Relaxed structures: ScPb2TaO6

In ScPb2TaO6, every Sc atom was replaced by Al, La or Bi. Each began in the structure of ScPb2TaO6, and the atoms and the lattice relaxed within its symmetry.

BiPb2TaO6 (Pmm2), unstable to distortion according to a learned potential, relaxed in PBEsol:
{"group": "Pmm2", "cell": {"a": 3.903, "b": 7.929, "c": 5.396}, "sites": [["Bi", "1c", 0.5, 0, 0.3681], ["O", "1a", 0, 0, 0.5639], ["O", "1b", 0, 0.5, 0.4948], ["O", "1c", 0.5, 0, 0.9533], ["O", "1d", 0.5, 0.5, 0.0784], ["O", "2h", 0.5, 0.2706, 0.5429], ["Pb", "2g", 0, 0.2273, 0.8319], ["Ta", "1d", 0.5, 0.5, 0.4114]]}

AlPb2TaO6 (Pmm2), held on the lattice of ScPb2TaO6, relaxed in PBEsol:
{"group": "Pmm2", "cell": {"a": 4.007, "b": 8.103, "c": 4.172}, "sites": [["Al", "1c", 0.5, 0, 0.434], ["O", "1a", 0, 0, 0.4935], ["O", "1b", 0, 0.5, 0.4997], ["O", "1c", 0.5, 0, 0.9861], ["O", "1d", 0.5, 0.5, 0.9948], ["O", "2h", 0.5, 0.2509, 0.4948], ["Pb", "2g", 0, 0.2152, 0.8907], ["Ta", "1d", 0.5, 0.5, 0.4404]]}
